Relaxed structures: AgIn5Te8

In AgIn5Te8, one Te atom in 16 (next to 1 Ag and 2 In) was replaced by Se, Sb or I. All runs used one cell of 28 atoms, in which the atoms and the lattice relaxed.

AgIn5Te8 (P-42m), relaxed in HSE06:
{"group": "P-42m", "cell": {"a": 6.275, "c": 12.805}, "sites": [["Ag", "1a", 0, 0, 0], ["In", "1b", 0.5, 0.5, 0.5], ["In", "4m", 0, 0.5, 0.2462], ["Te", "4n", 0.2272, 0.2272, 0.3871], ["Te", "4n", 0.2688, 0.2688, 0.8829]]}

Se substituting for Te (next to 1 Ag and 2 In) in AgIn5Te8 (P-42m), 1 in 16, relaxed in r2SCAN:
28
Lattice="6.2714 6.2714 0.0191 -6.2407 6.2407 0 6.2751 0.0345 12.7351" pbc="T T T"
Ag 0.018 6.258 0.019
Te 1.719 4.569 1.454
Te -1.672 7.96 1.454
Te 4.629 7.977 1.454
Te 1.737 10.869 1.454
In 0.029 3.138 3.128
In -3.103 6.27 3.128
In 3.17 6.274 3.097
In 0.034 9.41 3.097
Te -1.39 4.85 4.939
Te 4.877 4.877 4.932
Te 1.449 7.689 4.906
Te 1.438 1.438 4.963
In 3.165 3.165 6.392
In 3.155 9.396 6.378
Te 4.871 1.429 7.831
Te 1.429 4.871 7.831
Te 7.679 4.841 7.856
Te 4.841 7.679 7.856
In 9.406 6.279 9.638
In 6.279 9.406 9.638
In 6.308 3.099 9.682
In 3.099 6.308 9.682
Se 1.639 7.879 11.151
Te 4.597 4.597 11.312
Te 7.983 7.983 11.3
Te 4.589 10.83 11.314
Ag 0.053 6.294 12.664

Se substituting for Te (next to 1 Ag and 2 In) in AgIn5Te8 (P-42m), 1 in 16, relaxed in PBEsol:
28
Lattice="6.187 6.187 0.0177 -6.1607 6.1607 0 6.1918 0.0311 12.4076" pbc="T T T"
Ag 0.021 6.182 0.023
Te 1.731 4.469 1.328
Te -1.691 7.891 1.328
Te 4.528 7.909 1.324
Te 1.748 10.689 1.324
In 0.028 3.095 3.024
In -3.066 6.188 3.024
In 3.127 6.189 2.987
In 0.029 9.288 2.987
Te -1.331 4.83 4.838
Te 4.856 4.856 4.828
Te 1.384 7.545 4.797
Te 1.375 1.375 4.866
In 3.124 3.124 6.228
In 3.11 9.271 6.212
Te 4.851 1.366 7.602
Te 7.531 4.816 7.629
Te 1.366 4.851 7.602
Te 4.816 7.531 7.629
In 9.282 6.194 9.413
In 6.194 9.282 9.413
In 6.224 3.055 9.462
In 3.055 6.224 9.462
Se 1.643 7.804 10.962
Te 4.502 4.502 11.112
Te 7.915 7.915 11.095
Te 4.485 10.646 11.108
Ag 0.043 6.204 12.338

Se substituting for Te (next to 1 Ag and 2 In) in AgIn5Te8 (P-42m), 1 in 16, relaxed in HSE06:
28
Lattice="6.2616 6.2616 0.0259 -6.2279 6.2279 0 6.2706 0.0427 12.7939" pbc="T T T"
Ag 0.015 6.243 0.018
Te 1.722 4.574 1.499
Te -1.654 7.95 1.499
Te 4.625 7.968 1.5
Te 1.74 10.853 1.5
In 3.169 6.272 3.138
In 0.044 9.397 3.138
In 0.035 3.137 3.156
In -3.091 6.262 3.156
Te 1.457 7.685 4.945
Te 1.44 1.44 4.985
Te -1.386 4.842 4.963
Te 4.867 4.867 4.966
In 3.159 3.159 6.42
In 3.158 9.386 6.415
Te 4.859 1.432 7.861
Te 7.675 4.838 7.894
Te 1.432 4.859 7.861
Te 4.838 7.675 7.894
In 6.296 3.098 9.704
In 3.098 6.296 9.704
In 9.395 6.273 9.675
In 6.273 9.395 9.675
Se 1.633 7.861 11.161
Te 4.594 4.594 11.333
Te 7.973 7.973 11.328
Te 4.591 10.818 11.346
Ag 0.06 6.288 12.729

Sb substituting for Te (next to 1 Ag and 2 In) in AgIn5Te8 (P-42m), 1 in 16, relaxed in r2SCAN:
28
Lattice="6.1819 6.1819 -0.0122 -6.3121 6.3121 0 6.2354 -0.0767 12.8454" pbc="T T T"
Ag -0.09 6.222 0.007
Ag 6.17 6.17 0.008
Te 4.456 7.87 1.448
Te 1.558 10.768 1.448
Te 1.631 4.548 1.455
Te -1.764 7.943 1.455
In -0.04 3.114 3.141
In -3.198 6.272 3.141
In 3.045 6.211 3.169
In -0.101 9.357 3.169
Te 1.382 1.382 4.936
Te -1.45 4.862 4.931
Te 4.78 4.78 4.954
Te 1.325 7.637 4.975
In 3.079 3.079 6.444
In 3.041 9.353 6.427
Te 7.591 4.742 7.835
Te 4.742 7.591 7.835
Te 4.82 1.373 7.873
Te 1.373 4.82 7.873
In 9.282 6.153 9.638
In 6.153 9.282 9.638
In 6.306 3.004 9.764
In 3.004 6.306 9.764
Te 4.506 4.506 11.29
Te 7.828 7.828 11.337
Te 4.412 10.724 11.311
Sb 1.642 7.954 11.546

Sb substituting for Te (next to 1 Ag and 2 In) in AgIn5Te8 (P-42m), 1 in 16, relaxed in PBEsol:
28
Lattice="6.084 6.084 -0.0153 -6.22 6.22 0 6.1371 -0.0829 12.5327" pbc="T T T"
Ag -0.094 6.125 0.006
Ag 6.06 6.06 0.018
Te 1.639 4.437 1.322
Te 4.34 7.781 1.315
Te -1.783 7.859 1.322
Te 1.561 10.56 1.315
In -0.044 3.063 3.037
In -3.157 6.176 3.037
In 2.988 6.115 3.067
In -0.105 9.208 3.067
Te 1.315 1.315 4.841
Te -1.384 4.836 4.83
Te 4.75 4.75 4.854
Te 1.252 7.472 4.889
In 3.033 3.033 6.292
In 2.99 9.21 6.27
Te 7.423 4.71 7.612
Te 4.71 7.423 7.612
Te 4.794 1.306 7.658
Te 1.306 4.794 7.658
In 9.135 6.054 9.426
In 6.054 9.135 9.426
In 6.224 2.954 9.555
In 2.954 6.224 9.555
Te 4.387 4.387 11.09
Te 7.739 7.739 11.148
Te 4.286 10.506 11.109
Sb 1.654 7.874 11.374

Sb substituting for Te (next to 1 Ag and 2 In) in AgIn5Te8 (P-42m), 1 in 16, relaxed in HSE06:
28
Lattice="6.1794 6.1794 -0.0138 -6.2979 6.2979 0 6.2254 -0.0724 12.8547" pbc="T T T"
Ag 6.144 6.144 0.043
Te 1.629 4.544 1.477
Te -1.754 7.927 1.477
Te 4.454 7.876 1.471
Te 1.578 10.752 1.471
In -0.032 3.112 3.158
In 3.049 6.201 3.174
In -3.186 6.266 3.158
In -0.097 9.347 3.174
Te -1.447 4.851 4.941
Te 1.388 1.388 4.951
Te 4.777 4.777 4.96
Te 1.333 7.631 4.971
In 3.043 9.341 6.424
In 3.082 3.082 6.455
Te 7.588 4.742 7.829
Te 4.742 7.588 7.829
Te 4.815 1.376 7.881
Te 1.376 4.815 7.881
In 9.259 6.162 9.634
In 6.162 9.259 9.634
In 6.287 3.034 9.754
In 3.034 6.287 9.754
Te 4.501 4.501 11.287
Te 7.829 7.829 11.328
Te 4.384 10.682 11.286
Sb 1.655 7.952 11.521
Ag 6.145 6.145 12.843

I substituting for Te (next to 1 Ag and 2 In) in AgIn5Te8 (P-42m), 1 in 16, relaxed in r2SCAN:
28
Lattice="6.3068 6.3068 0.0109 -6.4083 6.4083 0 6.3685 -0.0398 12.706" pbc="T T T"
Ag -0.004 6.405 0.08
Ag 6.073 6.073 0.358
Te 1.686 4.653 1.453
Te -1.755 8.094 1.453
Te 4.566 8.076 1.461
Te 1.667 10.975 1.461
In -0.01 3.2 3.124
In 3.133 6.346 3.13
In -3.208 6.398 3.124
In -0.062 9.542 3.13
Te 1.429 1.429 4.888
Te -1.473 4.936 4.914
Te 4.883 4.883 4.904
Te 1.391 7.799 4.916
In 3.151 3.151 6.311
In 3.11 9.518 6.351
Te 4.892 1.452 7.766
Te 1.452 4.892 7.766
Te 7.823 4.893 7.766
Te 4.893 7.823 7.766
In 6.231 3.287 9.519
In 3.287 6.231 9.519
In 9.511 6.323 9.622
In 6.323 9.511 9.622
I 1.517 7.925 11.101
Te 4.542 10.951 11.231
Te 4.653 4.653 11.338
Te 8.029 8.029 11.26

I substituting for Te (next to 1 Ag and 2 In) in AgIn5Te8 (P-42m), 1 in 16, relaxed in PBEsol:
28
Lattice="6.1996 6.1996 0.0132 -6.238 6.238 0 6.2321 -0.0059 12.4531" pbc="T T T"
Ag 0.021 6.259 0.061
Ag 5.995 5.995 0.289
Te 1.72 4.515 1.341
Te -1.723 7.958 1.341
Te 4.482 7.975 1.351
Te 1.737 10.72 1.351
In 0.015 3.137 3.05
In 3.103 6.229 3.035
In -3.101 6.253 3.05
In -0.009 9.341 3.035
Te 1.332 1.332 4.837
Te 4.877 4.877 4.832
Te 1.33 7.568 4.836
Te -1.333 4.905 4.854
In 3.102 3.102 6.182
In 3.093 9.331 6.224
Te 4.87 1.343 7.597
Te 1.343 4.87 7.597
Te 7.596 4.92 7.599
Te 4.921 7.596 7.599
In 6.09 3.247 9.315
In 3.247 6.09 9.315
In 9.331 6.226 9.468
In 6.226 9.331 9.468
I 1.544 7.782 10.966
Te 4.418 10.656 11.12
Te 4.526 4.526 11.216
Te 7.946 7.946 11.153

I substituting for Te (next to 1 Ag and 2 In) in AgIn5Te8 (P-42m), 1 in 16, relaxed in HSE06:
28
Lattice="6.3121 6.3121 0.0148 -6.3873 6.3873 0 6.3645 -0.0228 12.783" pbc="T T T"
Ag 0.001 6.388 0.061
Ag 6.094 6.094 0.338
Te 1.687 4.662 1.51
Te -1.725 8.075 1.51
Te 4.572 8.068 1.515
Te 1.681 10.959 1.515
In -0.007 3.192 3.151
In 3.138 6.346 3.178
In -3.195 6.38 3.151
In -0.041 9.526 3.178
Te 1.427 1.427 4.909
Te -1.461 4.926 4.936
Te 4.878 4.878 4.947
Te 1.413 7.801 4.969
In 3.143 3.143 6.341
In 3.135 9.523 6.386
Te 4.882 1.47 7.817
Te 1.47 4.882 7.817
Te 7.841 4.901 7.822
Te 4.901 7.841 7.822
In 6.229 3.302 9.563
In 3.302 6.229 9.563
In 9.517 6.34 9.657
In 6.34 9.517 9.657
I 1.551 7.938 11.135
Te 8.031 8.031 11.295
Te 4.581 10.968 11.265
Te 4.65 4.65 11.386
